Relaxed structures from a DFT study of B on N's site in GaN (P63mc)

They can include metastable forms and reference structures, such as a clean host or a free molecule. Learned potentials proposed many of the starting structures, and made any amorphous part.

A periodic cell (BGa70N69, charge +2, atomic moments summing to 1.3 μB), relaxed in r2SCAN:
140
Lattice="9.5516 5.5146 -5.1844 3.1839 11.0292 5.1844 11.1435 -2.7573 5.1844" pbc="T T T"
N 11.132 4.553 -3.249
N 7.904 4.497 -3.112
Ga 11.083 6.391 -2.661
Ga 9.549 3.642 -2.554
Ga 6.307 3.603 -2.535
Ga 7.71 6.286 -2.407
N 1.727 0.872 -0.75
N 12.761 3.694 -0.653
N 11.108 6.433 -0.698
N 9.536 9.157 -0.697
N 6.348 3.655 -0.595
N 9.558 3.672 -0.618
N 16.018 3.696 -0.609
N 14.322 6.434 -0.634
N 12.723 9.18 -0.642
N 11.144 11.939 -0.634
N 7.912 6.403 -0.536
Ga 3.244 1.841 -0.01
Ga 6.373 1.821 0.024
Ga 9.546 1.836 -0.017
Ga 12.773 1.861 -0.033
Ga 7.95 4.548 0.047
Ga 4.767 4.587 0.034
Ga 11.151 4.6 -0.015
Ga 14.358 4.601 -0.003
Ga 9.533 7.34 -0.004
Ga 12.711 7.345 -0.016
Ga 6.324 7.365 0.047
Ga 15.914 7.353 0.007
Ga 7.969 10.112 -0.015
Ga 11.127 10.089 -0.016
Ga 14.312 10.099 0.008
Ga 12.735 12.859 0.007
Ga 17.547 4.646 0.152
N 19.46 3.879 0.255
B 20.272 4.349 1.483
N 3.142 1.816 1.937
N 9.518 1.855 1.931
N 12.767 1.868 1.913
N 1.553 4.567 1.938
N 11.13 4.599 1.938
N 14.303 4.602 1.944
N 9.534 7.341 1.944
N 12.717 7.35 1.947
N 19.063 7.361 1.934
N 7.957 10.094 1.937
N 11.134 10.092 1.947
N 9.546 12.839 1.943
N 4.791 -0.928 1.962
N 6.354 1.821 1.975
N 15.914 1.833 1.977
N 4.748 4.577 1.978
N 7.937 4.582 1.982
N 6.346 7.337 1.983
N 15.908 7.354 1.958
N 14.319 10.102 1.969
N 17.512 10.115 1.955
N 12.734 12.853 1.957
N 15.926 12.862 1.955
N 17.401 4.593 2.072
Ga 11.149 1.035 2.484
Ga 20.63 6.399 2.524
Ga 4.754 0.908 2.603
Ga 7.954 0.928 2.612
Ga 14.324 0.915 2.583
Ga 3.153 3.656 2.594
Ga 6.346 3.665 2.614
Ga 9.54 3.694 2.593
Ga 12.722 3.699 2.586
Ga 15.827 3.657 2.649
Ga 4.757 6.416 2.614
Ga 7.946 6.424 2.599
Ga 11.125 6.431 2.581
Ga 14.315 6.435 2.575
Ga 17.483 6.445 2.631
Ga 6.379 9.169 2.593
Ga 9.541 9.174 2.58
Ga 12.727 9.184 2.588
Ga 15.923 9.193 2.581
Ga 19.105 9.202 2.584
Ga 7.974 11.922 2.585
Ga 11.14 11.934 2.575
Ga 14.333 11.947 2.581
Ga 17.524 11.953 2.584
Ga 15.932 14.698 2.585
N 11.175 1.055 4.435
N 14.326 0.914 4.538
N 9.55 3.686 4.544
N 12.737 3.706 4.542
N 11.131 6.43 4.536
N 14.332 6.428 4.531
N 6.378 9.179 4.544
N 9.544 9.177 4.535
N 15.945 9.195 4.547
N 19.134 9.2 4.53
N 7.989 11.93 4.541
N 11.145 11.951 4.531
N 14.346 11.964 4.548
N 17.553 11.969 4.535
Ga 11.391 -0.779 4.627
N 7.98 0.9 4.563
N 6.362 3.67 4.562
N 15.893 3.665 4.59
N 4.771 6.426 4.562
N 7.962 6.432 4.552
N 17.512 6.437 4.566
N 3.18 9.213 4.563
N 12.744 9.193 4.594
N 20.764 12.018 4.575
Ga 12.733 7.307 5.13
Ga 11.104 10.126 5.129
Ga 14.374 10.135 5.125
Ga 9.547 1.86 5.173
Ga 12.771 1.885 5.176
Ga 7.954 4.598 5.187
Ga 11.137 4.6 5.191
Ga 14.318 4.604 5.209
Ga 6.369 7.342 5.187
Ga 9.549 7.348 5.193
Ga 15.917 7.346 5.168
Ga 4.794 10.091 5.174
Ga 7.962 10.098 5.191
Ga 17.552 10.128 5.152
Ga 20.717 10.13 5.181
Ga 19.136 12.883 5.212
Ga 22.35 12.868 5.336
N 11.146 4.61 7.146
N 12.748 7.337 7.128
N 15.919 7.312 7.115
N 9.571 7.362 7.149
N 11.137 10.126 7.127
N 17.555 10.118 7.097
N 14.308 4.588 7.16
N 14.376 10.136 7.184
Ga 12.747 9.196 7.331
Ga 16.024 9.135 7.668
Ga 12.717 3.659 7.787
Ga 11.147 6.442 7.804
Ga 14.334 6.421 7.797
Ga 9.563 9.187 7.804

A periodic cell (BGa70N69, charge +4), relaxed in r2SCAN:
140
Lattice="9.5516 5.5146 -5.1844 3.1839 11.0292 5.1844 11.1435 -2.7573 5.1844" pbc="T T T"
N 7.987 4.629 -3.224
N 11.132 4.599 -3.232
Ga 8.007 6.473 -2.744
Ga 6.368 3.702 -2.598
Ga 9.556 3.669 -2.592
Ga 11.206 6.39 -2.583
B 7.95 8.266 -0.782
N 11.2 6.399 -0.656
N 7.967 6.761 -0.711
N 9.251 8.996 -0.72
N 1.587 0.909 -0.624
N 6.371 3.71 -0.644
N 9.551 3.704 -0.64
N 12.744 3.67 -0.642
N 15.916 3.675 -0.646
N 14.343 6.431 -0.639
N 12.715 9.173 -0.636
N 11.117 11.933 -0.64
Ga 3.183 1.836 0.003
Ga 6.373 1.84 0.011
Ga 9.555 1.827 0.001
Ga 12.741 1.838 -0.002
Ga 7.959 4.505 0.035
Ga 4.743 4.559 0.01
Ga 11.174 4.552 0.019
Ga 14.331 4.59 -0.001
Ga 17.493 4.601 -0.049
Ga 12.787 7.343 0.022
Ga 15.924 7.36 -0.011
Ga 14.339 10.108 0.017
Ga 12.737 12.872 0.012
Ga 6.158 7.231 0.141
Ga 9.749 7.24 0.149
Ga 11.257 10.175 0.052
Ga 7.966 10.341 0.136
N 15.923 1.837 1.949
N 7.956 4.625 1.939
N 17.524 4.595 1.914
N 19.111 7.347 1.913
N 11.13 10.102 1.95
N 4.774 -0.914 1.96
N 3.168 1.838 1.956
N 12.738 1.839 1.953
N 6.363 1.856 1.954
N 9.549 1.85 1.952
N 1.573 4.555 1.962
N 4.761 4.591 1.958
N 11.149 4.601 1.957
N 14.335 4.593 1.953
N 6.348 7.339 2.01
N 9.571 7.345 2.014
N 12.742 7.347 1.964
N 15.918 7.355 1.964
N 7.969 10.133 2.007
N 14.321 10.104 1.962
N 17.511 10.105 1.957
N 9.559 12.888 1.962
N 12.726 12.868 1.959
N 15.913 12.867 1.96
Ga 20.681 6.37 2.441
Ga 17.506 6.439 2.463
Ga 4.79 0.913 2.595
Ga 7.956 0.927 2.583
Ga 11.146 0.926 2.565
Ga 14.326 0.924 2.587
Ga 3.182 3.666 2.596
Ga 6.358 3.684 2.601
Ga 9.559 3.686 2.59
Ga 12.741 3.671 2.591
Ga 15.918 3.666 2.565
Ga 4.739 6.409 2.645
Ga 7.96 6.432 2.637
Ga 11.18 6.415 2.647
Ga 14.333 6.42 2.591
Ga 6.373 9.191 2.63
Ga 9.56 9.195 2.638
Ga 12.744 9.18 2.611
Ga 15.921 9.199 2.588
Ga 19.105 9.2 2.572
Ga 14.326 11.947 2.596
Ga 7.967 11.994 2.639
Ga 11.139 11.96 2.609
Ga 17.513 11.951 2.591
Ga 15.934 14.697 2.595
N 7.958 0.926 4.537
N 11.142 0.924 4.55
N 14.315 0.903 4.543
N 15.853 3.634 4.524
N 6.364 3.681 4.547
N 9.543 3.692 4.534
N 12.715 3.667 4.546
N 17.802 6.256 4.497
N 14.356 6.414 4.548
N 3.187 9.182 4.545
N 15.946 9.174 4.546
N 19.108 9.262 4.528
N 14.331 11.948 4.548
N 17.512 11.958 4.543
N 20.708 11.966 4.548
N 9.553 -1.838 4.554
N 4.765 6.426 4.574
N 7.962 6.44 4.563
N 11.16 6.43 4.574
N 6.373 9.193 4.56
N 9.557 9.193 4.564
N 12.741 9.187 4.554
N 7.962 11.962 4.57
N 11.143 11.951 4.551
Ga 11.141 -0.914 5.06
Ga 9.539 1.86 5.137
Ga 12.741 1.838 5.17
Ga 7.956 4.602 5.193
Ga 11.133 4.593 5.195
Ga 14.279 4.579 5.196
Ga 6.367 7.352 5.202
Ga 9.559 7.355 5.206
Ga 12.739 7.356 5.203
Ga 15.838 7.399 5.224
Ga 4.777 10.093 5.185
Ga 7.966 10.114 5.202
Ga 11.149 10.112 5.201
Ga 14.324 10.115 5.185
Ga 17.501 10.153 5.197
Ga 20.706 10.158 5.2
Ga 19.103 12.873 5.178
Ga 22.298 12.864 5.171
N 11.141 4.591 7.143
N 14.313 4.57 7.145
N 12.75 7.347 7.148
N 15.941 7.334 7.133
N 9.555 7.35 7.147
N 11.146 10.114 7.149
N 14.335 10.106 7.143
N 17.516 10.109 7.146
Ga 12.709 3.664 7.774
Ga 11.145 6.436 7.777
Ga 14.323 6.411 7.781
Ga 9.55 9.188 7.774
Ga 12.735 9.188 7.757
Ga 15.928 9.194 7.769

A periodic cell (BGa70N69, charge -1, atomic moments summing to 0.7 μB), relaxed in r2SCAN:
140
Lattice="9.5516 5.5146 -5.1844 3.1839 11.0292 5.1844 11.1435 -2.7573 5.1844" pbc="T T T"
B 9.558 7.362 -3.258
N 11.182 4.508 -3.248
N 7.938 4.575 -3.226
Ga 6.356 3.664 -2.592
Ga 9.551 3.678 -2.605
Ga 11.132 6.345 -2.596
Ga 7.95 6.419 -2.507
N 1.633 0.895 -0.727
N 12.746 3.67 -0.651
N 6.356 3.665 -0.638
N 9.549 3.675 -0.647
N 15.932 3.678 -0.646
N 7.922 6.409 -0.561
N 11.166 6.408 -0.613
N 14.337 6.429 -0.642
N 9.542 9.223 -0.61
N 12.727 9.186 -0.646
N 11.145 11.958 -0.642
Ga 3.169 1.823 -0.002
Ga 6.363 1.829 -0.003
Ga 9.547 1.837 -0.022
Ga 12.744 1.838 -0.019
Ga 4.762 4.587 0
Ga 7.951 4.574 0.016
Ga 11.149 4.582 -0.001
Ga 14.335 4.591 -0.008
Ga 17.541 4.589 0.005
Ga 12.738 7.346 -0.009
Ga 15.928 7.347 -0.005
Ga 6.347 7.354 0.013
Ga 9.552 7.354 -0.043
Ga 7.952 10.121 -0.001
Ga 11.139 10.116 -0.007
Ga 14.319 10.104 -0.012
Ga 12.736 12.877 -0.005
N 4.789 -0.93 1.944
N 6.373 1.832 1.949
N 9.542 1.842 1.923
N 12.747 1.845 1.925
N 14.319 4.595 1.944
N 9.549 7.352 1.934
N 12.735 7.352 1.948
N 15.914 7.35 1.947
N 19.05 7.432 1.936
N 11.143 10.11 1.949
N 14.323 10.106 1.941
N 17.497 10.13 1.938
N 15.928 12.845 1.938
N 9.545 12.858 1.945
N 12.731 12.861 1.947
N 3.197 1.811 1.951
N 15.914 1.835 1.95
N 1.578 4.629 1.952
N 4.757 4.585 1.954
N 7.95 4.584 1.964
N 11.139 4.586 1.951
N 17.491 4.584 1.959
N 6.353 7.351 1.963
N 7.948 10.111 1.952
Ga 11.147 0.934 2.543
Ga 4.782 0.909 2.589
Ga 7.966 0.916 2.586
Ga 14.321 0.917 2.588
Ga 3.143 3.655 2.578
Ga 6.354 3.669 2.589
Ga 9.547 3.67 2.588
Ga 12.731 3.674 2.588
Ga 15.907 3.673 2.591
Ga 4.763 6.426 2.588
Ga 7.959 6.434 2.574
Ga 11.136 6.432 2.572
Ga 14.325 6.432 2.58
Ga 17.519 6.43 2.579
Ga 20.619 6.47 2.588
Ga 6.36 9.19 2.588
Ga 9.546 9.186 2.572
Ga 12.732 9.189 2.579
Ga 15.919 9.19 2.575
Ga 19.09 9.229 2.58
Ga 7.953 11.946 2.589
Ga 11.139 11.946 2.581
Ga 14.327 11.946 2.575
Ga 17.518 11.952 2.578
Ga 15.944 14.675 2.58
N 9.56 -1.835 4.498
N 7.967 0.915 4.538
N 14.316 0.912 4.541
N 11.146 0.965 4.457
N 6.364 3.672 4.542
N 9.549 3.681 4.535
N 12.734 3.681 4.538
N 15.905 3.67 4.546
N 4.772 6.43 4.541
N 7.961 6.433 4.531
N 11.144 6.435 4.529
N 14.326 6.431 4.53
N 17.511 6.43 4.537
N 3.185 9.198 4.538
N 6.371 9.184 4.536
N 9.553 9.189 4.529
N 12.736 9.19 4.529
N 15.924 9.191 4.527
N 19.104 9.203 4.534
N 7.962 11.943 4.539
N 11.141 11.946 4.531
N 14.331 11.949 4.527
N 17.521 11.953 4.527
N 20.704 11.958 4.539
Ga 11.197 -0.889 5.136
Ga 9.566 1.836 5.175
Ga 12.715 1.835 5.184
Ga 7.958 4.597 5.171
Ga 11.14 4.599 5.173
Ga 14.318 4.596 5.181
Ga 6.369 7.35 5.171
Ga 15.918 7.348 5.162
Ga 9.553 7.353 5.167
Ga 12.735 7.351 5.165
Ga 4.781 10.122 5.175
Ga 7.96 10.105 5.173
Ga 11.142 10.11 5.165
Ga 14.328 10.109 5.159
Ga 17.516 10.118 5.166
Ga 20.695 10.119 5.177
Ga 19.11 12.871 5.18
Ga 22.297 12.894 5.19
N 11.141 4.615 7.128
N 14.326 4.606 7.133
N 15.918 7.344 7.107
N 9.557 7.357 7.123
N 12.74 7.356 7.115
N 11.147 10.113 7.115
N 14.335 10.114 7.103
N 17.522 10.119 7.109
Ga 12.743 9.196 7.749
Ga 15.934 9.187 7.727
Ga 12.731 3.692 7.773
Ga 11.152 6.448 7.77
Ga 14.328 6.443 7.77
Ga 9.566 9.193 7.77

A periodic cell (BGa70N69, charge +1, atomic moments summing to 2.1 μB), relaxed in r2SCAN:
140
Lattice="9.5516 5.5146 -5.1844 3.1839 11.0292 5.1844 11.1435 -2.7573 5.1844" pbc="T T T"
N 7.943 4.566 -3.239
N 11.158 4.57 -3.239
B 9.55 7.353 -3.242
Ga 6.342 3.652 -2.59
Ga 9.552 3.671 -2.592
Ga 7.833 6.36 -2.545
Ga 11.272 6.361 -2.544
N 1.611 0.908 -0.673
N 6.364 3.671 -0.642
N 9.551 3.675 -0.644
N 12.739 3.675 -0.647
N 15.918 3.675 -0.644
N 7.943 6.423 -0.619
N 11.162 6.423 -0.619
N 14.335 6.433 -0.642
N 9.553 9.211 -0.621
N 12.739 9.192 -0.641
N 11.148 11.954 -0.642
Ga 3.193 1.839 -0.011
Ga 6.369 1.832 -0.003
Ga 9.548 1.832 -0.013
Ga 12.741 1.836 -0.013
Ga 4.775 4.595 0.001
Ga 7.957 4.574 0.009
Ga 11.144 4.574 0.007
Ga 14.327 4.595 -0.003
Ga 17.504 4.596 -0.01
Ga 6.349 7.361 0.009
Ga 9.553 7.353 -0.015
Ga 12.755 7.362 0.01
Ga 15.925 7.356 0.001
Ga 7.943 10.121 0.006
Ga 11.162 10.122 0.009
Ga 14.334 10.114 -0.001
Ga 12.742 12.871 0.001
N 4.782 -0.921 1.948
N 3.217 1.84 1.946
N 6.38 1.84 1.949
N 9.55 1.843 1.94
N 12.741 1.844 1.94
N 1.611 4.625 1.945
N 14.317 4.599 1.947
N 17.478 4.595 1.946
N 9.552 7.353 1.934
N 19.088 7.379 1.943
N 14.327 10.11 1.95
N 17.507 10.117 1.944
N 9.549 12.857 1.947
N 15.923 12.861 1.944
N 15.913 1.835 1.951
N 4.775 4.596 1.951
N 7.957 4.594 1.952
N 11.14 4.594 1.951
N 6.365 7.352 1.953
N 12.737 7.355 1.954
N 15.921 7.354 1.951
N 7.956 10.109 1.95
N 11.146 10.111 1.953
N 12.737 12.869 1.952
Ga 11.146 0.932 2.548
Ga 4.81 0.911 2.594
Ga 7.967 0.918 2.587
Ga 14.321 0.916 2.587
Ga 3.191 3.681 2.597
Ga 6.366 3.677 2.593
Ga 9.548 3.678 2.588
Ga 12.73 3.678 2.588
Ga 15.885 3.667 2.594
Ga 4.775 6.434 2.593
Ga 7.962 6.436 2.582
Ga 11.141 6.435 2.582
Ga 14.328 6.436 2.588
Ga 17.507 6.437 2.592
Ga 20.698 6.583 2.637
Ga 6.367 9.189 2.588
Ga 9.551 9.189 2.582
Ga 12.738 9.193 2.591
Ga 15.919 9.194 2.586
Ga 19.095 9.224 2.588
Ga 7.957 11.943 2.588
Ga 11.145 11.948 2.588
Ga 14.33 11.947 2.586
Ga 17.515 11.951 2.583
Ga 15.944 14.683 2.588
N 9.532 -1.85 4.51
N 7.964 0.917 4.543
N 11.145 0.942 4.511
N 14.326 0.917 4.543
N 6.37 3.676 4.543
N 9.553 3.679 4.539
N 12.735 3.679 4.54
N 15.914 3.674 4.543
N 4.777 6.435 4.543
N 7.963 6.435 4.534
N 11.143 6.434 4.533
N 14.327 6.432 4.537
N 17.511 6.432 4.539
N 3.186 9.195 4.543
N 6.371 9.189 4.54
N 9.551 9.189 4.533
N 12.734 9.189 4.542
N 15.922 9.191 4.539
N 19.105 9.193 4.536
N 7.961 11.945 4.54
N 11.142 11.947 4.537
N 14.33 11.949 4.539
N 17.516 11.95 4.535
N 20.694 11.947 4.54
Ga 11.142 -0.919 5.008
Ga 9.548 1.847 5.172
Ga 12.741 1.847 5.173
Ga 7.96 4.601 5.177
Ga 11.143 4.601 5.177
Ga 14.324 4.599 5.181
Ga 12.733 7.349 5.17
Ga 6.373 7.35 5.177
Ga 9.553 7.354 5.176
Ga 15.914 7.352 5.171
Ga 4.782 10.103 5.173
Ga 7.964 10.107 5.178
Ga 11.139 10.109 5.169
Ga 14.326 10.109 5.167
Ga 17.513 10.115 5.171
Ga 20.695 10.11 5.181
Ga 19.103 12.867 5.18
Ga 22.284 12.86 5.174
N 11.145 4.602 7.131
N 14.335 4.606 7.133
N 12.736 7.348 7.124
N 15.921 7.349 7.124
N 9.553 7.355 7.128
N 11.139 10.113 7.124
N 14.329 10.111 7.127
N 17.518 10.113 7.125
Ga 12.726 9.186 7.732
Ga 15.931 9.187 7.733
Ga 12.745 3.712 7.778
Ga 11.142 6.441 7.771
Ga 14.329 6.442 7.771
Ga 9.556 9.188 7.771

A periodic cell (BGa70N69, charge +3, atomic moments summing to 0.6 μB), relaxed in r2SCAN:
140
Lattice="9.5516 5.5146 -5.1844 3.1839 11.0292 5.1844 11.1435 -2.7573 5.1844" pbc="T T T"
N 11.142 4.592 -3.238
N 7.993 4.668 -3.22
Ga 8.019 6.543 -2.724
Ga 6.38 3.721 -2.599
Ga 9.555 3.682 -2.596
Ga 11.164 6.41 -2.624
B 8.062 8.225 -0.995
N 15.915 3.669 -0.652
N 11.199 6.403 -0.669
N 8.017 6.682 -0.666
N 1.602 0.899 -0.637
N 6.387 3.721 -0.643
N 9.553 3.706 -0.641
N 12.749 3.669 -0.643
N 14.345 6.429 -0.642
N 9.377 9.037 -0.64
N 12.707 9.175 -0.634
N 11.115 11.907 -0.634
Ga 17.492 4.596 -0.057
Ga 3.193 1.835 0
Ga 9.553 1.839 -0.001
Ga 12.745 1.838 -0.001
Ga 6.383 1.854 0.007
Ga 4.759 4.571 0.009
Ga 7.974 4.57 0.015
Ga 11.178 4.559 0.004
Ga 14.336 4.59 -0.004
Ga 12.785 7.343 0.008
Ga 15.926 7.358 -0.015
Ga 11.165 10.106 0.026
Ga 14.321 10.107 0.013
Ga 12.724 12.852 0.013
Ga 6.228 7.266 0.118
Ga 7.966 10.285 0.128
Ga 9.756 7.234 0.182
N 15.92 1.839 1.95
N 7.956 4.62 1.939
N 11.155 4.601 1.949
N 17.497 4.591 1.894
N 19.094 7.388 1.89
N 4.78 -0.917 1.957
N 3.175 1.832 1.951
N 6.369 1.85 1.952
N 9.558 1.847 1.951
N 12.738 1.836 1.953
N 1.537 4.527 1.968
N 4.754 4.588 1.96
N 14.329 4.591 1.953
N 6.351 7.342 2.007
N 9.576 7.34 2.045
N 12.741 7.346 1.958
N 15.918 7.357 1.958
N 7.965 10.133 2.013
N 11.13 10.102 1.952
N 14.321 10.109 1.962
N 17.508 10.114 1.956
N 9.563 12.9 1.965
N 12.728 12.875 1.96
N 15.918 12.871 1.962
Ga 17.515 6.436 2.464
Ga 20.612 6.353 2.481
Ga 4.789 0.912 2.592
Ga 7.961 0.925 2.58
Ga 11.149 0.919 2.578
Ga 14.327 0.925 2.593
Ga 3.167 3.659 2.598
Ga 6.358 3.68 2.595
Ga 9.56 3.687 2.581
Ga 12.74 3.667 2.595
Ga 15.917 3.669 2.567
Ga 4.74 6.41 2.635
Ga 7.957 6.425 2.64
Ga 14.334 6.422 2.581
Ga 6.372 9.19 2.63
Ga 9.563 9.199 2.643
Ga 12.74 9.185 2.601
Ga 15.92 9.2 2.58
Ga 19.1 9.209 2.574
Ga 7.971 11.997 2.634
Ga 11.143 11.957 2.601
Ga 14.328 11.954 2.592
Ga 17.514 11.954 2.593
Ga 15.936 14.703 2.594
Ga 11.189 6.409 2.655
N 17.879 6.228 4.438
N 7.959 0.924 4.531
N 14.325 0.908 4.549
N 6.358 3.682 4.545
N 9.545 3.694 4.526
N 15.887 3.653 4.533
N 14.352 6.413 4.544
N 3.181 9.172 4.548
N 15.944 9.18 4.543
N 19.111 9.235 4.537
N 11.147 11.953 4.547
N 14.333 11.955 4.546
N 17.516 11.953 4.545
N 9.563 -1.836 4.555
N 11.144 0.906 4.556
N 12.723 3.66 4.553
N 4.766 6.427 4.567
N 7.96 6.436 4.566
N 11.161 6.426 4.581
N 6.376 9.189 4.559
N 9.557 9.191 4.569
N 12.74 9.187 4.55
N 7.974 11.964 4.566
N 20.71 11.959 4.554
Ga 11.162 -0.934 5.119
Ga 9.543 1.861 5.127
Ga 12.737 1.825 5.18
Ga 7.953 4.597 5.191
Ga 11.137 4.587 5.197
Ga 14.296 4.573 5.196
Ga 6.364 7.349 5.205
Ga 9.558 7.351 5.206
Ga 12.736 7.357 5.203
Ga 15.811 7.416 5.228
Ga 4.776 10.086 5.182
Ga 7.968 10.118 5.201
Ga 11.15 10.115 5.2
Ga 14.32 10.125 5.18
Ga 17.513 10.145 5.194
Ga 20.71 10.143 5.199
Ga 19.105 12.871 5.179
Ga 22.298 12.869 5.18
N 11.142 4.594 7.146
N 14.302 4.562 7.147
N 9.559 7.348 7.147
N 15.934 7.333 7.132
N 12.75 7.35 7.149
N 11.154 10.11 7.149
N 14.339 10.107 7.133
N 17.517 10.111 7.143
Ga 12.699 3.642 7.78
Ga 11.149 6.436 7.783
Ga 14.315 6.404 7.787
Ga 9.555 9.186 7.77
Ga 12.746 9.191 7.766
Ga 15.929 9.198 7.771

A periodic cell (BGa36N35, atomic moments summing to 1.5 μB), relaxed in r2SCAN:
72
Lattice="9.5516 0 0 4.7758 8.2719 0 0 0 10.3689" pbc="T T T"
Ga 3.174 1.842 0.007
Ga 6.377 1.843 0.001
Ga 4.779 4.6 0.006
Ga 6.367 7.377 0.008
Ga 9.557 7.361 0
B 9.585 1.811 1.926
N 7.94 4.623 1.936
N 11.164 4.615 1.932
N 12.733 7.316 1.948
N 3.19 1.818 1.965
N 6.373 1.824 1.96
N 4.775 4.576 1.956
N 6.387 7.307 1.958
N 9.558 7.349 1.955
Ga 4.778 0.907 2.602
Ga 3.18 3.661 2.587
Ga 6.375 3.67 2.587
Ga 9.544 3.764 2.566
Ga 4.786 6.416 2.59
Ga 7.969 6.433 2.597
Ga 11.14 6.431 2.595
Ga 1.623 0.838 2.679
Ga 7.92 0.844 2.657
N 4.787 0.919 4.55
N 3.19 3.671 4.54
N 6.372 3.674 4.54
N 9.556 3.683 4.531
N 4.784 6.43 4.545
N 7.973 6.433 4.546
N 11.148 6.436 4.542
N 1.632 0.894 4.618
N 7.948 0.901 4.593
Ga 3.207 1.842 5.205
Ga 6.365 1.845 5.199
Ga 9.566 1.832 5.159
Ga 4.779 4.593 5.185
Ga 7.958 4.597 5.176
Ga 11.157 4.598 5.172
Ga 6.379 7.33 5.209
Ga 12.745 7.332 5.202
Ga 9.558 7.355 5.192
N 3.192 1.843 7.15
N 6.36 1.845 7.143
N 9.551 1.847 7.118
N 4.775 4.596 7.139
N 7.946 4.607 7.119
N 11.157 4.605 7.116
N 12.742 7.347 7.144
N 9.553 7.358 7.141
N 6.365 7.346 7.151
Ga 9.551 3.7 7.72
Ga 1.591 0.922 7.757
Ga 4.776 0.922 7.794
Ga 7.958 0.922 7.75
Ga 3.184 3.679 7.781
Ga 6.367 3.68 7.78
Ga 4.778 6.43 7.792
Ga 7.961 6.439 7.782
Ga 11.145 6.438 7.775
N 9.553 3.759 9.645
N 1.59 0.935 9.708
N 4.777 0.929 9.743
N 7.952 0.931 9.694
N 3.188 3.683 9.732
N 6.372 3.684 9.733
N 4.782 6.44 9.741
N 7.96 6.46 9.728
N 11.154 6.457 9.724
Ga 9.535 1.929 10.269
Ga 11.148 4.615 10.345
Ga 7.962 4.62 10.352
Ga 12.747 7.374 10.362

A periodic cell (BGa36N35, charge +4), relaxed in HSE06:
72
Lattice="9.5516 0 0 4.7758 8.2719 0 0 0 10.3689" pbc="T T T"
N 3.192 1.832 1.935
N 6.393 1.823 1.892
N 4.794 4.585 1.947
N 7.986 4.578 1.893
N 11.154 4.559 1.943
N 6.384 7.345 1.936
N 9.577 7.335 1.938
N 12.773 7.357 1.945
Ga 8.006 0.934 2.411
Ga 9.561 3.623 2.414
Ga 6.389 3.665 2.432
Ga 4.801 0.896 2.54
Ga 4.808 6.423 2.55
Ga 7.99 6.416 2.539
Ga 11.155 6.424 2.543
Ga 1.667 0.873 2.563
Ga 3.207 3.659 2.55
N 7.981 1.233 4.45
B 7.972 2.744 4.369
N 9.276 3.472 4.44
N 1.645 0.887 4.497
N 4.756 0.882 4.497
N 6.674 3.484 4.477
N 3.218 3.655 4.513
N 4.814 6.429 4.512
N 11.165 6.436 4.507
N 7.984 6.464 4.498
Ga 3.211 1.818 5.184
Ga 4.752 4.62 5.187
Ga 11.271 4.645 5.199
Ga 6.404 7.341 5.184
Ga 9.564 7.346 5.184
Ga 12.767 7.28 5.182
Ga 6.2 1.712 5.313
Ga 9.754 1.724 5.314
Ga 7.988 4.795 5.308
N 3.2 1.819 7.118
N 4.81 4.573 7.088
N 11.155 4.575 7.093
N 6.391 7.343 7.118
N 9.57 7.338 7.116
N 12.758 7.352 7.088
N 6.371 1.811 7.176
N 9.588 1.814 7.181
N 7.984 4.601 7.174
Ga 1.642 0.886 7.806
Ga 4.765 0.884 7.806
Ga 7.975 0.894 7.777
Ga 3.21 3.648 7.763
Ga 6.382 3.666 7.783
Ga 9.579 3.671 7.778
Ga 4.809 6.424 7.761
Ga 11.152 6.431 7.764
Ga 7.982 6.454 7.806
N 4.783 0.902 9.728
N 7.981 0.903 9.726
N 3.208 3.669 9.703
N 6.384 3.672 9.712
N 9.579 3.671 9.732
N 4.799 6.424 9.702
N 7.983 6.441 9.728
N 11.171 6.424 9.706
N 1.613 0.909 9.752
Ga 9.571 1.829 10.245
Ga 3.211 1.839 10.349
Ga 6.369 1.829 10.304
Ga 4.791 4.592 10.333
Ga 7.971 4.605 10.31
Ga 11.184 4.594 10.333
Ga 12.762 7.324 10.333
Ga 6.386 7.334 10.353
Ga 9.579 7.341 10.355

A periodic cell (BGa36N35, charge +3, net moment 1 μB), relaxed in HSE06:
72
Lattice="9.5516 0 0 4.7758 8.2719 0 0 0 10.3689" pbc="T T T"
N 3.187 1.827 1.939
N 6.369 1.822 1.877
N 4.775 4.588 1.949
N 7.958 4.623 1.877
N 6.379 7.344 1.937
N 9.571 7.342 1.938
N 12.762 7.378 1.949
N 11.116 4.543 1.953
Ga 8.02 0.991 2.433
Ga 6.388 3.665 2.442
Ga 1.621 0.89 2.54
Ga 4.799 0.9 2.547
Ga 9.488 3.618 2.461
Ga 4.794 6.431 2.548
Ga 7.983 6.431 2.548
Ga 3.185 3.658 2.553
Ga 11.149 6.424 2.553
B 8.085 2.708 4.159
N 6.753 3.457 4.416
N 1.657 0.885 4.496
N 4.791 0.894 4.509
N 8.036 1.163 4.484
N 9.405 3.519 4.512
N 3.197 3.657 4.516
N 4.807 6.439 4.511
N 7.991 6.446 4.511
N 11.166 6.425 4.514
Ga 3.226 1.818 5.174
Ga 11.175 4.596 5.179
Ga 4.682 4.655 5.202
Ga 6.409 7.335 5.175
Ga 9.575 7.346 5.18
Ga 12.757 7.327 5.168
Ga 9.766 1.722 5.339
Ga 6.269 1.752 5.284
Ga 7.987 4.741 5.296
N 3.203 1.82 7.115
N 4.8 4.578 7.095
N 11.151 4.575 7.103
N 6.39 7.34 7.115
N 9.572 7.339 7.115
N 12.755 7.351 7.091
N 6.377 1.817 7.166
N 9.595 1.808 7.203
N 7.979 4.596 7.176
Ga 1.65 0.882 7.811
Ga 4.774 0.888 7.792
Ga 7.976 0.893 7.78
Ga 3.196 3.65 7.765
Ga 6.378 3.667 7.779
Ga 9.577 3.667 7.788
Ga 4.802 6.431 7.763
Ga 11.156 6.423 7.763
Ga 7.984 6.45 7.795
N 1.624 0.901 9.748
N 4.785 0.901 9.717
N 7.983 0.904 9.727
N 3.199 3.667 9.708
N 6.376 3.674 9.709
N 9.571 3.656 9.741
N 4.794 6.425 9.706
N 7.983 6.442 9.718
N 11.168 6.418 9.713
Ga 6.369 1.829 10.304
Ga 9.582 1.81 10.292
Ga 4.783 4.591 10.34
Ga 7.968 4.607 10.309
Ga 12.756 7.331 10.347
Ga 3.215 1.836 10.354
Ga 11.167 4.585 10.35
Ga 6.387 7.328 10.357
Ga 9.578 7.341 10.354
